Relaxed structures: K2Hg2SO3Cl4

In K2Hg2SO3Cl4, one Hg atom in 4 (next to 2 Cl) was replaced by Ga or In. All runs used one cell of 24 atoms, in which the atoms and the lattice relaxed.

K2Hg2SO3Cl4 (P21/m), relaxed in r2SCAN (our DFT code):
{"group": "P2_1/m", "cell": {"a": 9.613, "b": 5.998, "c": 10.253, "beta": 110.59}, "sites": [["Cl", "2e", 0.0817, 0.75, 0.609], ["Cl", "2e", 0.2231, 0.75, 0.2914], ["Cl", "2e", 0.3382, 0.25, 0.5324], ["Cl", "2e", 0.4793, 0.25, 0.231], ["Hg", "2e", 0.0854, 0.25, 0.6336], ["Hg", "2e", 0.3871, 0.75, 0.5277], ["K", "2e", 0.1015, 0.25, 0.1777], ["K", "2e", 0.372, 0.75, 0.0555], ["O", "2e", 0.352, 0.25, 0.9183], ["O", "4f", 0.1384, 0.0471, 0.9331], ["S", "2e", 0.1904, 0.25, 0.8823]]}

K2Hg2SO3Cl4 (P21/m), relaxed in PBEsol (our DFT code):
{"group": "P2_1/m", "cell": {"a": 9.564, "b": 5.936, "c": 10.259, "beta": 110.8}, "sites": [["Cl", "2e", 0.0786, 0.75, 0.6061], ["Cl", "2e", 0.2179, 0.75, 0.2945], ["Cl", "2e", 0.3407, 0.25, 0.5375], ["Cl", "2e", 0.4736, 0.25, 0.2344], ["Hg", "2e", 0.0937, 0.25, 0.6344], ["Hg", "2e", 0.3869, 0.75, 0.5271], ["K", "2e", 0.0988, 0.25, 0.1779], ["K", "2e", 0.3732, 0.75, 0.0671], ["O", "2e", 0.3576, 0.25, 0.9252], ["O", "4f", 0.1391, 0.044, 0.9333], ["S", "2e", 0.1935, 0.25, 0.8838]]}

K2Hg2SO3Cl4 (P21/m), relaxed in r2SCAN+D4 (our DFT code):
{"group": "P2_1/m", "cell": {"a": 9.536, "b": 5.956, "c": 10.177, "beta": 110.28}, "sites": [["Cl", "2e", 0.0849, 0.75, 0.6116], ["Cl", "2e", 0.2246, 0.75, 0.2905], ["Cl", "2e", 0.336, 0.25, 0.5312], ["Cl", "2e", 0.48, 0.25, 0.2288], ["Hg", "2e", 0.0831, 0.25, 0.6319], ["Hg", "2e", 0.3868, 0.75, 0.5287], ["K", "2e", 0.1034, 0.25, 0.1783], ["K", "2e", 0.3706, 0.75, 0.0511], ["O", "2e", 0.3512, 0.25, 0.9162], ["O", "4f", 0.1367, 0.0458, 0.933], ["S", "2e", 0.1887, 0.25, 0.8813]]}

K2Hg2SO3Cl4 (P21/m), relaxed in PBEsol+D3(BJ) (SIESTA):
{"group": "P2_1/m", "cell": {"a": 9.131, "b": 5.615, "c": 9.878, "beta": 107.64}, "sites": [["Cl", "2e", 0.1091, 0.75, 0.6151], ["Cl", "2e", 0.2353, 0.75, 0.2967], ["Cl", "2e", 0.3287, 0.25, 0.5342], ["Cl", "2e", 0.4668, 0.25, 0.211], ["Hg", "2e", 0.0628, 0.25, 0.6298], ["Hg", "2e", 0.4029, 0.75, 0.54], ["K", "2e", 0.1107, 0.25, 0.1896], ["K", "2e", 0.3672, 0.75, 0.0413], ["O", "2e", 0.3486, 0.25, 0.9023], ["O", "4f", 0.1284, 0.0306, 0.9384], ["S", "2e", 0.1798, 0.25, 0.8791]]}

In substituting for Hg (next to 2 Cl) in K2Hg2SO3Cl4 (P21/m), 1 in 4, relaxed in r2SCAN (our DFT code):
24
Lattice="-0.0131 -5.9268 -0.0087 -9.6229 -0.0224 -0.0865 3.49 -0.006 -9.8028" pbc="T T T"
K -2.744 -4.439 -9.262
O 1.924 -5.665 -9.094
O 1.962 -3.231 -9.089
O -0.164 -4.413 -8.995
S 1.252 -4.438 -8.623
K -5.716 -1.501 -8.185
Cl -2.351 -1.46 -7.819
Cl -5.077 -4.48 -6.881
Hg 1.395 -4.442 -6.24
Cl 1.322 -1.476 -5.907
Cl -1.559 -4.3 -5.296
In -1.904 -1.565 -5.289
Cl -4.489 -1.529 -4.725
Hg -4.41 -4.511 -4.579
Cl -7.594 -4.469 -3.969
Hg -7.805 -1.504 -3.604
Cl -1.11 -1.466 -2.701
Cl -3.937 -4.49 -2.274
K -0.364 -4.438 -1.643
S -7.369 -1.507 -1.261
O -5.918 -1.543 -1.12
O -8.023 -2.709 -0.703
O -7.971 -0.276 -0.71
K -3.41 -1.49 -0.468

In substituting for Hg (next to 2 Cl) in K2Hg2SO3Cl4 (P21/m), 1 in 4, relaxed in PBEsol (our DFT code):
24
Lattice="-0.0105 -5.8533 -0.0059 -9.5969 -0.018 -0.0566 3.5111 -0.0028 -9.8106" pbc="T T T"
K -2.72 -4.385 -9.164
O 1.941 -5.619 -9.085
O 2.005 -3.174 -9.084
O -0.145 -4.337 -9.024
S 1.271 -4.379 -8.621
K -5.669 -1.475 -8.148
Cl -2.341 -1.444 -7.823
Cl -5.084 -4.416 -6.831
Hg 1.39 -4.381 -6.237
Cl 1.285 -1.456 -5.88
Cl -1.541 -4.287 -5.328
In -1.868 -1.54 -5.305
Cl -4.431 -1.5 -4.72
Hg -4.347 -4.448 -4.568
Cl -7.569 -4.402 -3.956
Hg -7.822 -1.476 -3.559
Cl -1.074 -1.453 -2.722
Cl -3.859 -4.426 -2.281
K -0.344 -4.384 -1.63
S -7.342 -1.476 -1.227
O -5.883 -1.495 -1.099
O -7.984 -2.69 -0.66
O -7.956 -0.245 -0.665
K -3.379 -1.484 -0.52

In substituting for Hg (next to 2 Cl) in K2Hg2SO3Cl4 (P21/m), 1 in 4, relaxed in r2SCAN+D4 (our DFT code):
24
Lattice="-0.0142 -5.8889 -0.0112 -9.5323 -0.0243 -0.1176 3.4248 -0.0094 -9.7416" pbc="T T T"
K -2.755 -4.412 -9.255
O 1.888 -5.638 -9.045
O 1.929 -3.205 -9.04
O -0.197 -4.383 -8.935
S 1.219 -4.411 -8.57
K -5.68 -1.495 -8.157
Cl -2.357 -1.453 -7.796
Cl -5.04 -4.454 -6.866
Hg 1.368 -4.415 -6.192
Cl 1.29 -1.468 -5.906
Cl -1.555 -4.278 -5.267
In -1.91 -1.551 -5.268
Cl -4.502 -1.525 -4.699
Hg -4.397 -4.488 -4.554
Cl -7.522 -4.445 -3.955
Hg -7.728 -1.499 -3.636
Cl -1.12 -1.455 -2.691
Cl -3.913 -4.466 -2.25
K -0.382 -4.412 -1.649
S -7.304 -1.504 -1.294
O -5.854 -1.549 -1.147
O -7.967 -2.701 -0.737
O -7.9 -0.269 -0.744
K -3.375 -1.479 -0.456

In substituting for Hg (next to 2 Cl) in K2Hg2SO3Cl4 (P21/m), 1 in 4, relaxed in HSE06 (our DFT code):
24
Lattice="-0.0095 -5.9549 -0.0069 -9.8931 -0.0163 -0.0034 3.6739 -0.0053 -9.9484" pbc="T T T"
O 2.009 -5.678 -9.205
K -2.711 -4.449 -9.25
O 2.033 -3.258 -9.201
O -0.078 -4.446 -9.121
S 1.328 -4.462 -8.737
K -5.847 -1.501 -8.299
Cl -2.32 -1.456 -7.864
Cl -5.202 -4.495 -6.886
Hg 1.464 -4.465 -6.353
Cl 1.477 -1.491 -5.905
Cl -1.597 -4.306 -5.363
In -1.89 -1.584 -5.344
Cl -4.425 -1.526 -4.756
Hg -4.456 -4.523 -4.634
Cl -7.875 -4.484 -4.011
Hg -8.048 -1.507 -3.521
Cl -1.054 -1.471 -2.733
Cl -4.031 -4.506 -2.34
K -0.311 -4.458 -1.577
S -7.557 -1.508 -1.189
O -6.109 -1.546 -1.071
O -8.198 -2.703 -0.614
K -3.521 -1.492 -0.56
O -8.144 -0.283 -0.624
